Cubic HfMnCoRh from first principles

HfMnCoRh was derived from HfMnIrRh (F-43m) by replacing Ir by Co.

We optimised the atoms and lattice with plane-wave r2SCAN in our DFT code, keeping the symmetry. For comparison we relaxed it with the hybrid HSE06 (our DFT code), PBEsol (our DFT code) and the machine-learned potential PET-OMat-S.

Computing times, on virtual CPUs of a shared AMD EPYC server
Method | k-points | One run
r2SCAN (our DFT code) | 10×10×10 | 69 s on 1 CPU
PBEsol (our DFT code) | 10×10×10 | 47 s on 1 CPU
mBEEF (VASP) | 10×10×10 | not given
r2SCAN (our DFT code, second run) | 10×10×10 | 33 s on 1 CPU
HSE06 (our DFT code) | 8×8×8 | 53 s on 6 CPUs
PET-OMat-S | n/a | under 1 s on 1 CPU
PBEsol+DMFT (w2dynamics) | 16×16×16 | not given
One run is the wall time to compute the 4-atom cell from scratch, at fixed geometry with those k-points, plus any analysis of its bands, orbitals and charges, which differs between methods. DMFT's k-points and times are for primitive cells, which can have fewer atoms, and one run covers its bands and all the iterations of its loop.

The formation energy's elemental references include antiferromagnetic fcc Mn. The Fermi velocity is from interpolated bands, which at times puts it 10 to 20% too low. HSE06 tends to make a metal's bands too wide and its moments too large, so a GGA is often nearer to measurement. The density of states is a broadened average over interpolated bands, and can be 20% or more from the value at the Fermi level itself. Bulk HfMnCoRh was computed with parallel spins. At its relaxed geometry under PBEsol, one antiparallel start ends about 40 meV per magnetic atom higher, and no other order was tried.

The crystal is cubic, F-43m (No. 216), with a = 6.200 Å. Its sites are Mn 4b (0, 0, 1/2); Rh 4c (1/4, 1/4, 1/4); Hf 4a (0, 0, 0); Co 4d (1/4, 1/4, 3/4).

Property | r2SCAN | HSE06 | PBEsol | PET-OMat-S
Formation energy (eV/atom) | −0.568 | −0.702 | −0.349 | −0.418
Spin moment per atom (μB) | 1.27 | 1.27 | 1.22 | n/a
Volume per atom (Å³) | 14.90 | 15.30 | 14.31 | 14.90
Bulk modulus (GPa) | n/a | 155 | 184 | 150
Density of states at E_F (states/eV per atom) | 0.33 | 0.28 | 0.53 | n/a
Shear modulus (GPa) | n/a | 65 | 58 | 65
Debye temperature from elasticity (K) | n/a | 330 | 310 | 329
Highest phonon at Γ (cm⁻¹) | 210 | 213 | 210 | 202
Mean Fermi velocity (10⁵ m/s) | 4.6 | n/a | 3.1 | n/a

It has no band gap in r2SCAN. It has none in HSE06 either. Dynamical mean-field theory (PBEsol+DMFT in w2dynamics; U = 7.3 eV and J = 0.88 eV on Co d; U = 6 eV and J = 0.76 eV on Mn d; U = 4.5 eV and J = 0.67 eV on Rh d) describes the paramagnet at 600 K. Such results depend on U and J. The paramagnet is a bad metal, in which d electrons of Mn scatter too strongly to form quasiparticles, so it has no mass enhancement. It has unscreened d moments of up to 3.8 μB.

At 0 K, r2SCAN finds no imaginary vibration at the zone centre.